Relaxed structures: CoAuIn2

Biaxial strain was applied to CoAuIn2 in the (100) plane. Positive strain is tensile. Indices refer to the conventional cell of the ordered crystal (Cmmm). On the hexagonal axes of the simpler crystal in which Co and Au aren't told apart, (100) is of the type {11-20}. The atoms and the rest of the lattice relaxed, so that the only stress is the imposed one.

CoAuIn2 (Cmmm), +1% biaxial strain in the (100) plane, spin-polarized, relaxed in PBE:
{"group": "Cmmm", "cell": {"a": 5.495, "b": 9.713, "c": 9.369}, "sites": [["Au", "2b", 0, 0.5, 0], ["Au", "4f", 0.25, 0.25, 0.5], ["Co", "2c", 0, 0.5, 0.5], ["Co", "4e", 0.25, 0.25, 0], ["In", "2a", 0, 0, 0], ["In", "2d", 0, 0, 0.5], ["In", "8n", 0, 0.3339, 0.2435]]}

CoAuIn2 (Cmmm), +2% biaxial strain in the (100) plane, spin-polarized, relaxed in PBE:
{"group": "Cmmm", "cell": {"a": 5.459, "b": 9.81, "c": 9.462}, "sites": [["Au", "2b", 0, 0.5, 0], ["Au", "4f", 0.25, 0.25, 0.5], ["Co", "2c", 0, 0.5, 0.5], ["Co", "4e", 0.25, 0.25, 0], ["In", "2a", 0, 0, 0], ["In", "2d", 0, 0, 0.5], ["In", "8n", 0, 0.3351, 0.2436]]}

CoAuIn2 (Cmmm), +3% biaxial strain in the (100) plane, spin-polarized, relaxed in PBE:
{"group": "Cmmm", "cell": {"a": 5.427, "b": 9.906, "c": 9.554}, "sites": [["Au", "2b", 0, 0.5, 0], ["Au", "4f", 0.25, 0.25, 0.5], ["Co", "2c", 0, 0.5, 0.5], ["Co", "4e", 0.25, 0.25, 0], ["In", "2a", 0, 0, 0], ["In", "2d", 0, 0, 0.5], ["In", "8n", 0, 0.3362, 0.2435]]}

CoAuIn2 (Cmmm), +3% biaxial strain in the (100) plane, other dimensions held, spin-polarized, relaxed in PBE:
{"group": "Cmmm", "cell": {"a": 5.537, "b": 9.906, "c": 9.554}, "sites": [["Au", "2b", 0, 0.5, 0], ["Au", "4f", 0.25, 0.25, 0.5], ["Co", "2c", 0, 0.5, 0.5], ["Co", "4e", 0.25, 0.25, 0], ["In", "2a", 0, 0, 0], ["In", "2d", 0, 0, 0.5], ["In", "8n", 0, 0.3349, 0.2434]]}
